Relaxed structures: Ti4AuAg

One point defect at a time was put into Ti4AuAg: Ti vacancy (next to 4 Au and 8 Ti); Au-on-Ti antisite (next to 4 Au and 8 Ti); Au vacancy. The perfect cell has 24 atoms. Its lattice was held, and the atoms relaxed.

A neutral Ti vacancy (next to 4 Au and 8 Ti) in Ti4AuAg (P4/mmm), 24-atom cell, relaxed in r2SCAN (VASP):
{"group": "I4mm", "cell": {"a": 5.962, "c": 23.027}, "sites": [["Ag", "2a", 0, 0, 0.0027], ["Ag", "2a", 0, 0, 0.5003], ["Ag", "4b", 0, 0.5, 0.0006], ["Au", "8c", 0.2434, 0.2434, 0.2467], ["Ti", "2a", 0, 0, 0.3339], ["Ti", "2a", 0, 0, 0.6681], ["Ti", "2a", 0, 0, 0.83], ["Ti", "4b", 0, 0.5, 0.1681], ["Ti", "4b", 0, 0.5, 0.333], ["Ti", "8c", 0.2484, 0.2484, 0.5887], ["Ti", "8c", 0.2485, 0.2485, 0.9135]]}

A neutral Ti vacancy (next to 4 Au and 8 Ti) in Ti4AuAg (P4/mmm), 24-atom cell, relaxed in PBEsol (VASP):
{"group": "I4mm", "cell": {"a": 5.875, "c": 23.01}, "sites": [["Ag", "2a", 0, 0, 0.0034], ["Ag", "2a", 0, 0, 0.5], ["Ag", "4b", 0, 0.5, 0.0007], ["Au", "8c", 0.2433, 0.2433, 0.2467], ["Ti", "2a", 0, 0, 0.3343], ["Ti", "2a", 0, 0, 0.668], ["Ti", "2a", 0, 0, 0.8298], ["Ti", "4b", 0, 0.5, 0.1678], ["Ti", "4b", 0, 0.5, 0.3332], ["Ti", "8c", 0.2474, 0.2474, 0.5885], ["Ti", "8c", 0.2478, 0.2478, 0.9136]]}

A neutral Au-on-Ti antisite (next to 4 Au and 8 Ti) in Ti4AuAg (P4/mmm), 24-atom cell, relaxed in r2SCAN (VASP):
{"group": "I4mm", "cell": {"a": 5.962, "c": 23.027}, "sites": [["Ag", "2a", 0, 0, 0.4977], ["Ag", "2a", 0, 0, 0.9989], ["Ag", "4b", 0, 0.5, 0.4993], ["Au", "2a", 0, 0, 0.1619], ["Au", "8c", 0.249, 0.249, 0.7515], ["Ti", "2a", 0, 0, 0.3344], ["Ti", "2a", 0, 0, 0.6673], ["Ti", "2a", 0, 0, 0.8325], ["Ti", "4b", 0, 0.5, 0.1677], ["Ti", "4b", 0, 0.5, 0.3347], ["Ti", "8c", 0.2447, 0.2447, 0.5856], ["Ti", "8c", 0.2496, 0.2496, 0.914]]}

A neutral Au-on-Ti antisite (next to 4 Au and 8 Ti) in Ti4AuAg (P4/mmm), 24-atom cell, relaxed in PBEsol (VASP):
{"group": "I4mm", "cell": {"a": 5.875, "c": 23.01}, "sites": [["Ag", "2a", 0, 0, 0.4974], ["Ag", "2a", 0, 0, 0.9998], ["Ag", "4b", 0, 0.5, 0.4993], ["Au", "2a", 0, 0, 0.1624], ["Au", "8c", 0.2493, 0.2493, 0.7513], ["Ti", "2a", 0, 0, 0.3347], ["Ti", "2a", 0, 0, 0.6669], ["Ti", "2a", 0, 0, 0.8326], ["Ti", "4b", 0, 0.5, 0.1674], ["Ti", "4b", 0, 0.5, 0.335], ["Ti", "8c", 0.2443, 0.2443, 0.5854], ["Ti", "8c", 0.249, 0.249, 0.914]]}

A neutral Au vacancy in Ti4AuAg (P4/mmm), 24-atom cell, relaxed in r2SCAN (VASP):
{"group": "I4/mmm", "cell": {"a": 5.962, "c": 23.027}, "sites": [["Ag", "8f", 0.25, 0.25, 0.25], ["Au", "2a", 0, 0, 0], ["Au", "4c", 0, 0.5, 0], ["Ti", "4e", 0, 0, 0.1615], ["Ti", "4e", 0, 0, 0.3374], ["Ti", "8g", 0, 0.5, 0.1626], ["Ti", "16m", 0.2458, 0.2458, 0.4182]]}

A neutral Au vacancy in Ti4AuAg (P4/mmm), 24-atom cell, relaxed in PBEsol (VASP):
{"group": "I4/mmm", "cell": {"a": 5.875, "c": 23.01}, "sites": [["Ag", "8f", 0.25, 0.25, 0.25], ["Au", "2a", 0, 0, 0], ["Au", "4c", 0, 0.5, 0], ["Ti", "4e", 0, 0, 0.1613], ["Ti", "4e", 0, 0, 0.3373], ["Ti", "8g", 0, 0.5, 0.1626], ["Ti", "16m", 0.2457, 0.2457, 0.4179]]}
